Cubic HfNb3Rh12 from first principles

HfNb3Rh12 was derived from NbRh3 (Pm-3m) by replacing 25% of the Nb by Hf in an ordered pattern.

VASP relaxed the cell in r2SCAN, with PBE PAW potentials (Nb_sv, Rh_pv, Hf_pv), a 450 eV cutoff, Gaussian smearing of 0.1 eV. A copy was also relaxed with the machine-learned potential PET-OMAD-S.

Computing times, on virtual CPUs of a shared Intel Xeon server
Method | k-points | One run
r2SCAN (VASP) | 6×6×6 | not given
r2SCAN (GPAW) | 6×6×6 | 4.8 min on 8 CPUs
TM (VASP) | 6×6×6 | not given
PET-OMAD-S | n/a | under 1 s on 1 CPU
PBEsol+DMFT (w2dynamics) | 6×6×6 | not given
One run is the wall time to compute the 16-atom cell from scratch, at fixed geometry with those k-points, plus any analysis of its bands, orbitals and charges, which differs between methods. DMFT's k-points and times are for primitive cells, which can have fewer atoms, and one run covers its bands and all the iterations of its loop.

The density of states is a broadened average over interpolated bands, and can be 20% or more from the value at the Fermi level itself.

Property | Method and value
Formation energy (eV/atom) | r2SCAN gives −0.644, PET-OMAD-S gives −0.606
Volume per atom (Å³) | r2SCAN gives 14.60, PET-OMAD-S gives 14.32
Bulk modulus (GPa) | PET-OMAD-S gives 240
Density of states within 0.4 eV of E_F (states/eV per atom) | r2SCAN gives 0.63

It has no band gap in r2SCAN, and the states at the Fermi level are mainly Rh d. Dynamical mean-field theory (PBEsol+DMFT in w2dynamics; U = 3 eV and J = 0.48 eV on Nb d; U = 4.5 eV and J = 0.67 eV on Rh d) describes the paramagnet at 600 K. Such results depend on U and J. The paramagnet is a Fermi liquid. It has a mass enhancement of 1.1 and no large unscreened d moment.

At 0 K, PET-OMAD-S finds no imaginary vibration at the zone centre. Its r2SCAN energy of mixing from NbRh3 and HfRh3 in the Pm-3m structure is −10 meV/atom.

The crystal is cubic (Im-3m). Its primitive cell in extended XYZ format, in Å:
16
Lattice="3.8794 3.8794 3.8794 -3.8794 3.8794 -3.8794 -3.8794 3.8794 3.8794" pbc="T T T"
Hf 0 0 0
Nb -3.879 3.879 0
Nb 0 3.879 3.879
Nb 0 3.879 0
Rh 0 1.955 1.955
Rh -3.879 5.834 1.925
Rh 0 5.804 5.804
Rh 0 5.804 1.955
Rh -1.925 3.879 -1.925
Rh -1.925 3.879 1.925
Rh -1.955 7.759 1.955
Rh 1.925 3.879 1.925
Rh -1.925 5.834 3.879
Rh -1.955 5.804 0
Rh -1.955 1.955 0
Rh -5.804 5.804 0